Relaxed structures: In3GaAsSb3

Shear strain was applied to In3GaAsSb3 between [100] and [010]. The strain is the decrease of the right angle between them, in hundredths of a radian. Indices refer to the conventional cell of the ordered crystal (Pmm2). On the tetragonal axes of the simpler crystal in which As and Sb aren't told apart, [010] is of the type <100> and [100] is of the type <100>. Only the atoms relaxed in the strained cells.

In3GaAsSb3 (Pmm2), relaxed in r2SCAN (VASP):
{"group": "Pmm2", "cell": {"a": 4.48, "b": 4.503, "c": 12.671}, "sites": [["As", "1c", 0.5, 0, 0.3872], ["Ga", "1a", 0, 0, 0.4882], ["In", "1a", 0, 0, 0.0047], ["In", "1d", 0.5, 0.5, 0.2712], ["In", "1d", 0.5, 0.5, 0.7378], ["Sb", "1b", 0, 0.5, 0.137], ["Sb", "1b", 0, 0.5, 0.6034], ["Sb", "1c", 0.5, 0, 0.8704]]}

In3GaAsSb3 (Pmm2), relaxed in PW91 (SIESTA):
{"group": "Pmm2", "cell": {"a": 4.558, "b": 4.578, "c": 12.847}, "sites": [["As", "1c", 0.5, 0, 0.3866], ["Ga", "1a", 0, 0, 0.4887], ["In", "1a", 0, 0, 0.0045], ["In", "1d", 0.5, 0.5, 0.2702], ["In", "1d", 0.5, 0.5, 0.7383], ["Sb", "1b", 0, 0.5, 0.1365], ["Sb", "1b", 0, 0.5, 0.6044], ["Sb", "1c", 0.5, 0, 0.8707]]}

In3GaAsSb3 (Pmm2), +1.8% shear strain between [100] and [010], relaxed in r2SCAN (VASP):
{"group": "P2", "cell": {"a": 4.481, "b": 12.672, "c": 4.503, "beta": 91.03}, "sites": [["As", "1c", 0.5, 0.3872, 0], ["Ga", "1a", 0, 0.4882, 0], ["In", "1a", 0, 0.0047, 0], ["In", "1d", 0.5, 0.2712, 0.5], ["In", "1d", 0.5, 0.7378, 0.5], ["Sb", "1b", 0, 0.1371, 0.5], ["Sb", "1b", 0, 0.6034, 0.5], ["Sb", "1c", 0.5, 0.8705, 0]]}

In3GaAsSb3 (Pmm2), +1.8% shear strain between [100] and [010], relaxed in PBE (VASP):
{"group": "P2", "cell": {"a": 4.54, "b": 12.803, "c": 4.563, "beta": 91.03}, "sites": [["As", "1c", 0.5, 0.3869, 0], ["Ga", "1a", 0, 0.4885, 0], ["In", "1a", 0, 0.0046, 0], ["In", "1d", 0.5, 0.2706, 0.5], ["In", "1d", 0.5, 0.7381, 0.5], ["Sb", "1b", 0, 0.1367, 0.5], ["Sb", "1b", 0, 0.604, 0.5], ["Sb", "1c", 0.5, 0.8706, 0]]}

In3GaAsSb3 (Pmm2), +1.8% shear strain between [100] and [010], relaxed in PW91 (SIESTA):
{"group": "P2", "cell": {"a": 4.558, "b": 12.847, "c": 4.579, "beta": 91.03}, "sites": [["As", "1c", 0.5, 0.3866, 0], ["Ga", "1a", 0, 0.4887, 0], ["In", "1a", 0, 0.0045, 0], ["In", "1d", 0.5, 0.2702, 0.5], ["In", "1d", 0.5, 0.7383, 0.5], ["Sb", "1b", 0, 0.1365, 0.5], ["Sb", "1b", 0, 0.6044, 0.5], ["Sb", "1c", 0.5, 0.8707, 0]]}

In3GaAsSb3 (Pmm2), +3.6% shear strain between [100] and [010], relaxed in r2SCAN (VASP):
{"group": "P2", "cell": {"a": 4.481, "b": 12.672, "c": 4.504, "beta": 92.06}, "sites": [["As", "1c", 0.5, 0.3872, 0], ["Ga", "1a", 0, 0.4881, 0], ["In", "1a", 0, 0.0047, 0], ["In", "1d", 0.5, 0.2711, 0.5], ["In", "1d", 0.5, 0.7378, 0.5], ["Sb", "1b", 0, 0.1371, 0.5], ["Sb", "1b", 0, 0.6034, 0.5], ["Sb", "1c", 0.5, 0.8705, 0]]}

In3GaAsSb3 (Pmm2), +3.6% shear strain between [100] and [010], relaxed in PBE (VASP):
{"group": "P2", "cell": {"a": 4.541, "b": 12.803, "c": 4.563, "beta": 92.06}, "sites": [["As", "1c", 0.5, 0.387, 0], ["Ga", "1a", 0, 0.4885, 0], ["In", "1a", 0, 0.0045, 0], ["In", "1d", 0.5, 0.2706, 0.5], ["In", "1d", 0.5, 0.7381, 0.5], ["Sb", "1b", 0, 0.1367, 0.5], ["Sb", "1b", 0, 0.604, 0.5], ["Sb", "1c", 0.5, 0.8706, 0]]}

In3GaAsSb3 (Pmm2), +3.6% shear strain between [100] and [010], relaxed in PW91 (SIESTA):
{"group": "P2", "cell": {"a": 4.558, "b": 12.847, "c": 4.579, "beta": 92.06}, "sites": [["As", "1c", 0.5, 0.3866, 0], ["Ga", "1a", 0, 0.4887, 0], ["In", "1a", 0, 0.0045, 0], ["In", "1d", 0.5, 0.2701, 0.5], ["In", "1d", 0.5, 0.7383, 0.5], ["Sb", "1b", 0, 0.1366, 0.5], ["Sb", "1b", 0, 0.6045, 0.5], ["Sb", "1c", 0.5, 0.8708, 0]]}

In3GaAsSb3 (Pmm2), +5.4% shear strain between [100] and [010], relaxed in r2SCAN (VASP):
{"group": "P2", "cell": {"a": 4.482, "b": 12.672, "c": 4.505, "beta": 93.09}, "sites": [["As", "1c", 0.5, 0.3872, 0], ["Ga", "1a", 0, 0.4881, 0], ["In", "1a", 0, 0.0047, 0], ["In", "1d", 0.5, 0.2711, 0.5], ["In", "1d", 0.5, 0.7378, 0.5], ["Sb", "1b", 0, 0.1371, 0.5], ["Sb", "1b", 0, 0.6035, 0.5], ["Sb", "1c", 0.5, 0.8706, 0]]}

In3GaAsSb3 (Pmm2), +5.4% shear strain between [100] and [010], relaxed in PBE (VASP):
{"group": "P2", "cell": {"a": 4.542, "b": 12.803, "c": 4.564, "beta": 93.09}, "sites": [["As", "1c", 0.5, 0.387, 0], ["Ga", "1a", 0, 0.4885, 0], ["In", "1a", 0, 0.0045, 0], ["In", "1d", 0.5, 0.2706, 0.5], ["In", "1d", 0.5, 0.7381, 0.5], ["Sb", "1b", 0, 0.1367, 0.5], ["Sb", "1b", 0, 0.6041, 0.5], ["Sb", "1c", 0.5, 0.8706, 0]]}

In3GaAsSb3 (Pmm2), +5.4% shear strain between [100] and [010], relaxed in PW91 (SIESTA):
{"group": "P2", "cell": {"a": 4.559, "b": 12.847, "c": 4.58, "beta": 93.09}, "sites": [["As", "1c", 0.5, 0.3867, 0], ["Ga", "1a", 0, 0.4887, 0], ["In", "1a", 0, 0.0044, 0], ["In", "1d", 0.5, 0.2701, 0.5], ["In", "1d", 0.5, 0.7383, 0.5], ["Sb", "1b", 0, 0.1366, 0.5], ["Sb", "1b", 0, 0.6045, 0.5], ["Sb", "1c", 0.5, 0.8708, 0]]}
